Relaxed structures: Ge2H4O2SSe

Hydrostatic pressure was applied to Ge2H4O2SSe. The atoms and the lattice relaxed at each pressure.

Ge2H4O2SSe (Pc), relaxed in HSE06+D3 (VASP):
{"group": "Pc", "cell": {"a": 5.581, "b": 6.393, "c": 8.854, "beta": 108.62}, "sites": [["Ge", "2a", 0.4023, 0.0637, 0.6576], ["Ge", "2a", 0.8534, 0.4995, 0.8812], ["H", "2a", 0.072, 0.3975, 0.008], ["H", "2a", 0.3196, 0.1209, 0.4819], ["H", "2a", 0.4786, 0.1551, 0.218], ["H", "2a", 0.8988, 0.3683, 0.2508], ["O", "2a", 0.0533, 0.0119, 0.6626], ["O", "2a", 0.7597, 0.2753, 0.4898], ["S", "2a", 0.8519, 0.1784, 0.6607], ["Se", "2a", 0.4529, 0.3475, 0.8386]]}

Ge2H4O2SSe (Pc), relaxed in rVV10 (our DFT code):
{"group": "Pc", "cell": {"a": 5.668, "b": 6.23, "c": 8.913, "beta": 109.85}, "sites": [["Ge", "2a", 0.4072, 0.0403, 0.6564], ["Ge", "2a", 0.8573, 0.4933, 0.3853], ["H", "2a", 0.0872, 0.4162, 0.0181], ["H", "2a", 0.3066, 0.1118, 0.4803], ["H", "2a", 0.4688, 0.1946, 0.2046], ["H", "2a", 0.8942, 0.3678, 0.2465], ["O", "2a", 0.0536, 0.0232, 0.1656], ["O", "2a", 0.7517, 0.2517, 0.4832], ["S", "2a", 0.8552, 0.1565, 0.6624], ["Se", "2a", 0.4607, 0.3346, 0.8468]]}

Ge2H4O2SSe (Pc), relaxed in r2SCAN+D3(BJ) (our DFT code):
{"group": "Pc", "cell": {"a": 5.573, "b": 6.263, "c": 8.732, "beta": 109.19}, "sites": [["Ge", "2a", 0.4074, 0.0523, 0.6564], ["Ge", "2a", 0.8573, 0.4967, 0.8816], ["H", "2a", 0.0815, 0.4035, 0.0147], ["H", "2a", 0.3097, 0.1161, 0.4786], ["H", "2a", 0.4715, 0.1751, 0.2121], ["H", "2a", 0.8966, 0.3687, 0.2475], ["O", "2a", 0.0521, 0.0042, 0.1644], ["O", "2a", 0.7575, 0.2692, 0.4877], ["S", "2a", 0.8516, 0.1681, 0.6624], ["Se", "2a", 0.4574, 0.3391, 0.8437]]}

Ge2H4O2SSe (Pc), relaxed in r2SCAN+D3(BJ)-ATM (our DFT code):
{"group": "Pc", "cell": {"a": 5.572, "b": 6.299, "c": 8.776, "beta": 109.26}, "sites": [["Ge", "2a", 0.4085, 0.0541, 0.6562], ["Ge", "2a", 0.8561, 0.4983, 0.8828], ["H", "2a", 0.0807, 0.4043, 0.0144], ["H", "2a", 0.311, 0.1171, 0.479], ["H", "2a", 0.473, 0.1719, 0.2121], ["H", "2a", 0.896, 0.3696, 0.2488], ["O", "2a", 0.052, 0.0023, 0.1628], ["O", "2a", 0.7557, 0.2702, 0.4878], ["S", "2a", 0.8527, 0.1696, 0.6621], ["Se", "2a", 0.4569, 0.3389, 0.843]]}

Ge2H4O2SSe (Pc), at 1 GPa, relaxed in HSE06+D3 (VASP):
{"group": "Pc", "cell": {"a": 5.563, "b": 6.193, "c": 8.61, "beta": 108.47}, "sites": [["Ge", "2a", 0.3999, 0.0523, 0.6581], ["Ge", "2a", 0.8597, 0.4919, 0.8772], ["H", "2a", 0.0796, 0.3963, 0.0118], ["H", "2a", 0.3112, 0.1181, 0.4791], ["H", "2a", 0.4702, 0.1758, 0.2154], ["H", "2a", 0.8997, 0.3677, 0.2436], ["O", "2a", 0.0518, 0.0023, 0.169], ["O", "2a", 0.7665, 0.2684, 0.4884], ["S", "2a", 0.8473, 0.1676, 0.662], ["Se", "2a", 0.4568, 0.3439, 0.8446]]}

Ge2H4O2SSe (Pc), at 1 GPa, relaxed in rVV10 (our DFT code):
{"group": "Pc", "cell": {"a": 5.636, "b": 6.106, "c": 8.724, "beta": 110.17}, "sites": [["Ge", "2a", 0.4084, 0.032, 0.6553], ["Ge", "2a", 0.8623, 0.4976, 0.3853], ["H", "2a", 0.0935, 0.4151, 0.0241], ["H", "2a", 0.2983, 0.1074, 0.476], ["H", "2a", 0.4631, 0.2088, 0.2025], ["H", "2a", 0.8978, 0.3693, 0.2433], ["O", "2a", 0.0515, 0.0348, 0.1682], ["O", "2a", 0.7543, 0.2478, 0.4827], ["S", "2a", 0.8535, 0.1481, 0.6644], ["Se", "2a", 0.4601, 0.3343, 0.8473]]}

Ge2H4O2SSe (Pc), at 1 GPa, relaxed in r2SCAN+D3(BJ) (our DFT code):
{"group": "Pc", "cell": {"a": 5.568, "b": 6.086, "c": 8.522, "beta": 109.08}, "sites": [["Ge", "2a", 0.4034, 0.0434, 0.6573], ["Ge", "2a", 0.8633, 0.4892, 0.8768], ["H", "2a", 0.0865, 0.4017, 0.0174], ["H", "2a", 0.303, 0.1136, 0.4765], ["H", "2a", 0.4642, 0.1916, 0.2113], ["H", "2a", 0.8989, 0.3665, 0.2415], ["O", "2a", 0.052, 0.0155, 0.1714], ["O", "2a", 0.7644, 0.2626, 0.4863], ["S", "2a", 0.8471, 0.1592, 0.6635], ["Se", "2a", 0.4597, 0.3398, 0.8472]]}

Ge2H4O2SSe (Pc), at 1 GPa, relaxed in r2SCAN+D3(BJ)-ATM (our DFT code):
{"group": "Pc", "cell": {"a": 5.566, "b": 6.108, "c": 8.557, "beta": 109.11}, "sites": [["Ge", "2a", 0.404, 0.0442, 0.6569], ["Ge", "2a", 0.8621, 0.4909, 0.8783], ["H", "2a", 0.0849, 0.4011, 0.0175], ["H", "2a", 0.3041, 0.1134, 0.4766], ["H", "2a", 0.4656, 0.1899, 0.211], ["H", "2a", 0.9001, 0.367, 0.2433], ["O", "2a", 0.0519, 0.0147, 0.1696], ["O", "2a", 0.763, 0.2634, 0.4866], ["S", "2a", 0.8481, 0.1601, 0.6634], ["Se", "2a", 0.4587, 0.3396, 0.8461]]}

Ge2H4O2SSe (Pc), at 2 GPa, relaxed in HSE06+D3 (VASP):
{"group": "Pc", "cell": {"a": 5.545, "b": 6.051, "c": 8.466, "beta": 108.53}, "sites": [["Ge", "2a", 0.3992, 0.0442, 0.6583], ["Ge", "2a", 0.8634, 0.4881, 0.8751], ["H", "2a", 0.0842, 0.3963, 0.0148], ["H", "2a", 0.3055, 0.1158, 0.4773], ["H", "2a", 0.4654, 0.1906, 0.2137], ["H", "2a", 0.9008, 0.3667, 0.2394], ["O", "2a", 0.0514, 0.0127, 0.1731], ["O", "2a", 0.7698, 0.2625, 0.4874], ["S", "2a", 0.845, 0.1601, 0.6631], ["Se", "2a", 0.4578, 0.3429, 0.8468]]}

Ge2H4O2SSe (Pc), at 2 GPa, relaxed in rVV10 (our DFT code):
{"group": "Pc", "cell": {"a": 5.616, "b": 6.023, "c": 8.575, "beta": 110.49}, "sites": [["Ge", "2a", 0.4084, 0.0266, 0.6551], ["Ge", "2a", 0.8655, 0.4999, 0.8845], ["H", "2a", 0.099, 0.4167, 0.0279], ["H", "2a", 0.2927, 0.1058, 0.4734], ["H", "2a", 0.4588, 0.2182, 0.2014], ["H", "2a", 0.8975, 0.3703, 0.2392], ["O", "2a", 0.0509, 0.0426, 0.1711], ["O", "2a", 0.7568, 0.2436, 0.4817], ["S", "2a", 0.8524, 0.1425, 0.6661], ["Se", "2a", 0.4607, 0.3345, 0.8487]]}

Ge2H4O2SSe (Pc), at 2 GPa, relaxed in r2SCAN+D3(BJ) (our DFT code):
{"group": "Pc", "cell": {"a": 5.56, "b": 5.968, "c": 8.388, "beta": 109.11}, "sites": [["Ge", "2a", 0.4019, 0.0372, 0.6585], ["Ge", "2a", 0.8665, 0.4857, 0.8733], ["H", "2a", 0.0906, 0.4035, 0.0188], ["H", "2a", 0.2973, 0.1132, 0.4763], ["H", "2a", 0.459, 0.2036, 0.2104], ["H", "2a", 0.8968, 0.3655, 0.2354], ["O", "2a", 0.0533, 0.0236, 0.1782], ["O", "2a", 0.7704, 0.2544, 0.484], ["S", "2a", 0.8447, 0.1526, 0.6639], ["Se", "2a", 0.4621, 0.3404, 0.8506]]}

Ge2H4O2SSe (Pc), at 2 GPa, relaxed in r2SCAN+D3(BJ)-ATM (our DFT code):
{"group": "Pc", "cell": {"a": 5.559, "b": 5.991, "c": 8.412, "beta": 109.14}, "sites": [["Ge", "2a", 0.4017, 0.0382, 0.6578], ["Ge", "2a", 0.8662, 0.4852, 0.8742], ["H", "2a", 0.0893, 0.4013, 0.0192], ["H", "2a", 0.2983, 0.1122, 0.4756], ["H", "2a", 0.4608, 0.2011, 0.2107], ["H", "2a", 0.8996, 0.3662, 0.2378], ["O", "2a", 0.0523, 0.0223, 0.1758], ["O", "2a", 0.7684, 0.2576, 0.485], ["S", "2a", 0.8448, 0.1537, 0.6637], ["Se", "2a", 0.4611, 0.34, 0.8493]]}

Ge2H4O2SSe (Pc), at 3 GPa, relaxed in HSE06+D3 (VASP):
{"group": "Pc", "cell": {"a": 5.522, "b": 5.951, "c": 8.361, "beta": 108.82}, "sites": [["Ge", "2a", 0.3998, 0.0373, 0.6583], ["Ge", "2a", 0.8662, 0.4844, 0.8738], ["H", "2a", 0.0894, 0.3973, 0.018], ["H", "2a", 0.2999, 0.1134, 0.4759], ["H", "2a", 0.4621, 0.2025, 0.2122], ["H", "2a", 0.9001, 0.3671, 0.2361], ["O", "2a", 0.0503, 0.0217, 0.1757], ["O", "2a", 0.7719, 0.2581, 0.4864], ["S", "2a", 0.8432, 0.1537, 0.6633], ["Se", "2a", 0.4596, 0.3401, 0.8496]]}

Ge2H4O2SSe (Pc), at 3 GPa, relaxed in rVV10 (our DFT code):
{"group": "Pc", "cell": {"a": 5.599, "b": 5.952, "c": 8.455, "beta": 110.61}, "sites": [["Ge", "2a", 0.4077, 0.0225, 0.6555], ["Ge", "2a", 0.8684, 0.4973, 0.8829], ["H", "2a", 0.1036, 0.4188, 0.0303], ["H", "2a", 0.2886, 0.1053, 0.4721], ["H", "2a", 0.4554, 0.2256, 0.2009], ["H", "2a", 0.8961, 0.3709, 0.2349], ["O", "2a", 0.0509, 0.0482, 0.1745], ["O", "2a", 0.7598, 0.2402, 0.4808], ["S", "2a", 0.8508, 0.1384, 0.6671], ["Se", "2a", 0.4613, 0.3355, 0.8503]]}

Ge2H4O2SSe (Pc), at 3 GPa, relaxed in r2SCAN+D3(BJ) (our DFT code):
{"group": "Pc", "cell": {"a": 5.536, "b": 5.896, "c": 8.296, "beta": 109.42}, "sites": [["Ge", "2a", 0.4027, 0.0318, 0.6582], ["Ge", "2a", 0.8682, 0.4844, 0.8736], ["H", "2a", 0.0947, 0.4054, 0.0223], ["H", "2a", 0.2931, 0.1117, 0.4746], ["H", "2a", 0.4569, 0.2124, 0.209], ["H", "2a", 0.8956, 0.3677, 0.2322], ["O", "2a", 0.053, 0.0317, 0.1794], ["O", "2a", 0.7714, 0.2501, 0.483], ["S", "2a", 0.8445, 0.147, 0.6647], ["Se", "2a", 0.4625, 0.339, 0.852]]}

Ge2H4O2SSe (Pc), at 3 GPa, relaxed in r2SCAN+D3(BJ)-ATM (our DFT code):
{"group": "Pc", "cell": {"a": 5.538, "b": 5.915, "c": 8.316, "beta": 109.45}, "sites": [["Ge", "2a", 0.402, 0.0329, 0.6576], ["Ge", "2a", 0.8687, 0.4834, 0.8741], ["H", "2a", 0.0943, 0.4039, 0.0226], ["H", "2a", 0.2935, 0.1111, 0.4741], ["H", "2a", 0.4579, 0.2101, 0.2094], ["H", "2a", 0.8983, 0.3673, 0.2346], ["O", "2a", 0.0519, 0.03, 0.1777], ["O", "2a", 0.77, 0.2531, 0.4838], ["S", "2a", 0.8442, 0.1484, 0.6645], ["Se", "2a", 0.4618, 0.3391, 0.8508]]}

Ge2H4O2SSe (Pc), at 4 GPa, relaxed in HSE06+D3 (VASP):
{"group": "Pc", "cell": {"a": 5.489, "b": 5.894, "c": 8.283, "beta": 109.37}, "sites": [["Ge", "2a", 0.401, 0.0319, 0.6567], ["Ge", "2a", 0.869, 0.4828, 0.8756], ["H", "2a", 0.0951, 0.399, 0.0234], ["H", "2a", 0.2943, 0.1114, 0.4728], ["H", "2a", 0.4603, 0.211, 0.2101], ["H", "2a", 0.901, 0.3696, 0.2353], ["O", "2a", 0.0489, 0.0295, 0.1754], ["O", "2a", 0.7707, 0.2564, 0.4862], ["S", "2a", 0.8434, 0.1488, 0.6644], ["Se", "2a", 0.4589, 0.3385, 0.8493]]}

Ge2H4O2SSe (Pc), at 4 GPa, relaxed in rVV10 (our DFT code):
{"group": "Pc", "cell": {"a": 5.578, "b": 5.899, "c": 8.362, "beta": 110.87}, "sites": [["Ge", "2a", 0.4075, 0.019, 0.6554], ["Ge", "2a", 0.8704, 0.496, 0.883], ["H", "2a", 0.1086, 0.4218, 0.0331], ["H", "2a", 0.2854, 0.1053, 0.4707], ["H", "2a", 0.4531, 0.2317, 0.1999], ["H", "2a", 0.894, 0.3726, 0.2317], ["O", "2a", 0.0508, 0.0538, 0.1757], ["O", "2a", 0.7608, 0.2374, 0.4802], ["S", "2a", 0.8506, 0.1345, 0.6683], ["Se", "2a", 0.4614, 0.3357, 0.8513]]}

Ge2H4O2SSe (Pc), at 4 GPa, relaxed in r2SCAN+D3(BJ) (our DFT code):
{"group": "Pc", "cell": {"a": 5.511, "b": 5.843, "c": 8.219, "beta": 109.78}, "sites": [["Ge", "2a", 0.4032, 0.0278, 0.6575], ["Ge", "2a", 0.8706, 0.4822, 0.8741], ["H", "2a", 0.0993, 0.407, 0.026], ["H", "2a", 0.289, 0.1104, 0.4727], ["H", "2a", 0.4552, 0.2188, 0.2083], ["H", "2a", 0.8958, 0.3695, 0.2308], ["O", "2a", 0.0516, 0.0378, 0.1797], ["O", "2a", 0.7714, 0.2483, 0.4826], ["S", "2a", 0.844, 0.143, 0.6653], ["Se", "2a", 0.4622, 0.3384, 0.8522]]}

Ge2H4O2SSe (Pc), at 4 GPa, relaxed in r2SCAN+D3(BJ)-ATM (our DFT code):
{"group": "Pc", "cell": {"a": 5.517, "b": 5.854, "c": 8.234, "beta": 109.71}, "sites": [["Ge", "2a", 0.4029, 0.0287, 0.6575], ["Ge", "2a", 0.8704, 0.4823, 0.874], ["H", "2a", 0.0985, 0.4065, 0.0254], ["H", "2a", 0.2898, 0.1107, 0.4729], ["H", "2a", 0.4556, 0.2174, 0.2085], ["H", "2a", 0.8962, 0.3689, 0.2314], ["O", "2a", 0.0517, 0.0364, 0.1794], ["O", "2a", 0.7712, 0.2491, 0.4828], ["S", "2a", 0.8439, 0.1439, 0.6652], ["Se", "2a", 0.4623, 0.3384, 0.8522]]}
